Relaxed structures: Cd10SSe5Te4

One point defect at a time was put into Cd10SSe5Te4: Se vacancy (site 5 of 5); Cu interstitial. The perfect cell has 40 atoms. Its lattice was held, and the atoms relaxed.

Cd10SSe5Te4 (P1), relaxed in r2SCAN:
40
Lattice="-0.5499 -4.4448 7.6637 0.5499 -4.4448 -7.6637 18.1688 2.2224 -0.0134" pbc="T T T"
Cd 18.631 -2.222 -7.574
Te 12.302 -2.223 -5.524
Cd 15.119 -2.222 -5.415
Se 4.811 -4.445 -4.803
Cd 7.467 -4.444 -4.532
Se 15.789 -4.445 -4.041
Se 8.3 -2.222 -3.284
Cd 10.96 -2.223 -3.059
Te 1.068 -4.444 -2.466
Cd 3.863 -4.445 -2.294
Te 12.066 -4.445 -1.757
Te 12.066 0 -1.757
Cd 14.908 -4.445 -1.462
Cd 14.908 0 -1.462
Se 4.542 -6.668 -0.957
Se 4.542 -2.223 -0.957
Cd 7.188 -6.667 -0.873
Cd 7.188 -2.222 -0.873
S 15.531 -6.667 -0.177
S 15.531 -2.222 -0.177
Cd 18.081 -2.222 0.09
Te 8.065 -4.444 0.57
Te 8.065 0 0.57
Cd 10.859 -4.446 0.738
Cd 10.859 -0.001 0.738
Se 0.811 -6.667 1.305
Se 0.811 -2.222 1.305
Cd 3.496 -6.668 1.531
Cd 3.496 -2.223 1.531
Te 11.752 -2.223 2.14
Cd 14.569 -2.222 2.249
Se 4.261 -4.445 2.86
Cd 6.917 -4.444 3.132
Se 15.239 -4.445 3.623
Cd 17.883 -4.444 3.698
Cd 17.883 0 3.698
Se 7.75 -2.222 4.38
Cd 10.411 -2.223 4.604
Te 0.518 -4.444 5.198
Cd 3.313 -4.445 5.37

Cd10SSe5Te4 (P1), relaxed in PBEsol:
40
Lattice="-0.5457 -4.4051 7.5905 0.5457 -4.4051 -7.5905 17.9962 2.2026 -0.0155" pbc="T T T"
Cd 18.451 -2.202 -7.506
Te 12.186 -2.203 -5.473
Cd 14.976 -2.203 -5.363
Se 4.766 -4.406 -4.757
Cd 7.398 -4.404 -4.491
Se 15.636 -4.405 -3.999
Se 8.223 -2.202 -3.254
Cd 10.856 -2.203 -3.033
Te 1.057 -4.405 -2.443
Cd 3.826 -4.406 -2.272
Te 11.955 -4.406 -1.747
Te 11.955 -0.001 -1.747
Cd 14.766 -4.405 -1.443
Cd 14.766 0 -1.443
Se 4.499 -6.608 -0.947
Cd 7.122 -6.607 -0.863
Se 4.499 -2.203 -0.947
Cd 7.122 -2.202 -0.863
S 15.378 -6.608 -0.175
S 15.378 -2.203 -0.175
Cd 17.905 -2.202 0.084
Te 7.994 -4.405 0.564
Te 7.994 0 0.564
Cd 10.758 -4.406 0.725
Cd 10.758 -0.001 0.725
Se 0.803 -6.607 1.289
Se 0.803 -2.202 1.289
Cd 3.463 -6.609 1.517
Cd 3.463 -2.203 1.517
Te 11.64 -2.203 2.118
Cd 14.431 -2.203 2.228
Se 4.22 -4.406 2.833
Cd 6.853 -4.404 3.1
Se 15.09 -4.405 3.591
Cd 17.712 -4.405 3.659
Cd 17.712 0 3.659
Se 7.678 -2.202 4.337
Cd 10.31 -2.203 4.558
Te 0.511 -4.405 5.148
Cd 3.28 -4.406 5.319

A neutral Se vacancy (site 5 of 5) in Cd10SSe5Te4 (P1), 40-atom cell, relaxed in r2SCAN:
39
Lattice="-0.5499 -4.4448 7.6637 0.5499 -4.4448 -7.6637 18.1688 2.2224 -0.0134" pbc="T T T"
Cd 18.658 -2.21 -7.518
Te 12.2 -2.236 -5.649
Cd 15.057 -2.241 -5.392
Se 4.856 -4.345 -4.785
Cd 7.564 -4.452 -4.69
Se 15.88 -4.428 -3.963
Cd 0.293 -2.234 -3.824
Cd 0.371 -6.661 -3.706
Se 8.255 -2.222 -3.383
Cd 10.918 -2.225 -3.137
Te 1.33 -4.375 -2.32
Cd 4.198 -3.959 -2.148
Te 12.062 -4.433 -1.809
Te 12.057 -0.014 -1.817
Cd 14.893 -4.443 -1.413
Cd 14.893 -0.005 -1.436
Cd 6.472 -2.223 -1.238
Se 4.517 -6.666 -1.145
Cd 7.163 -6.662 -0.911
S 15.552 -6.679 -0.143
S 15.577 -2.214 -0.144
Cd 18.13 -2.237 0.144
Te 7.914 -4.267 0.315
Te 7.899 -0.176 0.31
Cd 10.735 -4.394 0.644
Cd 10.716 -0.059 0.627
Cd 3.514 -6.673 1.321
Se 0.816 -6.671 1.394
Se 0.779 -2.221 1.455
Te 11.764 -2.215 2.07
Cd 3.251 -2.223 2.345
Cd 14.602 -2.203 2.291
Se 4.305 -4.548 2.878
Cd 7.015 -4.437 2.974
Se 15.265 -4.46 3.652
Se 7.761 -2.221 4.301
Cd 10.416 -2.221 4.539
Te 0.757 -4.518 5.34
Cd 3.634 -4.896 5.514

A neutral Se vacancy (site 5 of 5) in Cd10SSe5Te4 (P1), 40-atom cell, relaxed in PBEsol:
39
Lattice="-0.5457 -4.4051 7.5905 0.5457 -4.4051 -7.5905 17.9962 2.2026 -0.0155" pbc="T T T"
Cd 18.479 -2.187 -7.454
Te 12.08 -2.217 -5.602
Cd 14.915 -2.222 -5.343
Se 4.811 -4.301 -4.732
Cd 7.491 -4.416 -4.648
Se 15.74 -4.387 -3.925
Cd 0.289 -2.214 -3.782
Cd 0.387 -6.601 -3.67
Se 8.176 -2.202 -3.352
Cd 10.816 -2.205 -3.112
Te 1.33 -4.333 -2.294
Cd 4.166 -3.916 -2.12
Te 11.949 -4.392 -1.798
Te 11.942 -0.015 -1.804
Cd 14.752 -4.404 -1.402
Cd 14.75 -0.004 -1.42
Cd 6.413 -2.203 -1.232
Se 4.458 -6.606 -1.143
Cd 7.082 -6.601 -0.894
S 15.4 -6.618 -0.145
S 15.424 -2.195 -0.146
Cd 17.954 -2.22 0.136
Te 7.837 -4.219 0.305
Te 7.819 -0.182 0.3
Cd 10.633 -4.352 0.633
Cd 10.61 -0.063 0.616
Cd 3.481 -6.613 1.311
Se 0.807 -6.612 1.383
Se 0.767 -2.201 1.432
Te 11.652 -2.195 2.051
Cd 3.219 -2.204 2.318
Cd 14.467 -2.18 2.269
Se 4.266 -4.514 2.857
Cd 6.948 -4.392 2.942
Se 15.115 -4.421 3.618
Se 7.683 -2.2 4.269
Cd 10.313 -2.201 4.496
Te 0.762 -4.48 5.292
Cd 3.608 -4.867 5.469

A neutral Cu interstitial in Cd10SSe5Te4 (P1), 40-atom cell, relaxed in r2SCAN:
41
Lattice="-0.5499 -4.4448 7.6637 0.5499 -4.4448 -7.6637 18.1688 2.2224 -0.0134" pbc="T T T"
Cd 18.67 -2.204 -7.512
Te 12.31 -2.24 -5.486
Cd 15.225 -2.216 -5.382
Se 4.833 -4.425 -4.757
Cd 7.471 -4.419 -4.497
Se 15.823 -4.392 -3.965
Cd 0.422 -2.257 -3.882
Se 8.272 -2.194 -3.233
Cd 10.894 -2.223 -3
Te 1.128 -4.471 -2.384
Cd 3.939 -4.438 -2.234
Te 12.107 -4.405 -1.734
Te 12.095 0.02 -1.708
Cd 14.971 -4.399 -1.386
Cd 15.019 0.043 -1.311
Se 4.578 -6.669 -0.9
Se 4.561 -2.199 -0.903
Cd 7.212 -6.65 -0.815
Cd 7.191 -2.165 -0.807
S 15.566 -6.613 -0.115
S 15.579 -2.193 -0.12
Cd 18.127 -2.191 0.165
Te 8.052 -4.409 0.625
Te 8.162 0.03 0.634
Cd 10.823 -4.476 0.712
Cd 10.942 -0.215 0.879
Se 0.844 -6.651 1.35
Se 0.847 -2.195 1.358
Cd 3.533 -6.649 1.58
Cd 3.531 -2.199 1.585
Te 11.858 -2.407 2.306
Cd 14.705 -2.134 2.293
Se 4.261 -4.426 2.909
Cd 6.899 -4.418 3.191
Cu 12.933 -4.925 3.741
Se 15.299 -4.38 3.713
Cd -0.247 -2.209 3.751
Se 7.737 -2.196 4.425
Cd 10.355 -2.167 4.708
Te 0.528 -4.434 5.248
Cd 3.334 -4.429 5.418

A neutral Cu interstitial in Cd10SSe5Te4 (P1), 40-atom cell, relaxed in PBEsol:
41
Lattice="-0.5457 -4.4051 7.5905 0.5457 -4.4051 -7.5905 17.9962 2.2026 -0.0155" pbc="T T T"
Cd 18.491 -2.18 -7.445
Te 12.193 -2.261 -5.498
Cd 15.06 -2.183 -5.325
Se 4.795 -4.381 -4.707
Cd 7.412 -4.363 -4.452
Se 15.672 -4.342 -3.924
Cd 0.394 -2.249 -3.842
Se 8.232 -2.162 -3.206
Cd 10.845 -2.135 -3.019
Te 1.12 -4.436 -2.357
Cd 3.904 -4.403 -2.209
Te 12.007 -4.319 -1.748
Te 11.983 0.057 -1.652
Cd 14.832 -4.364 -1.365
Cd 14.862 0.047 -1.304
Se 4.533 -6.617 -0.886
Se 4.525 -2.18 -0.899
Cd 7.147 -6.593 -0.801
Cd 7.136 -2.136 -0.812
S 15.415 -6.552 -0.109
S 15.426 -2.168 -0.121
Cd 17.951 -2.165 0.162
Te 7.973 -4.364 0.613
Te 8.096 0.027 0.633
Cd 10.716 -4.46 0.662
Cd 10.841 -0.319 0.901
Se 0.83 -6.588 1.339
Se 0.848 -2.17 1.341
Cd 3.493 -6.588 1.57
Cd 3.51 -2.174 1.569
Te 11.762 -2.486 2.34
Cd 14.573 -2.106 2.273
Se 4.224 -4.384 2.881
Cd 6.841 -4.379 3.16
Cu 12.732 -4.873 3.677
Se 15.13 -4.342 3.684
Cd -0.244 -2.188 3.71
Se 7.657 -2.17 4.384
Cd 10.245 -2.117 4.693
Te 0.512 -4.399 5.192
Cd 3.291 -4.392 5.363
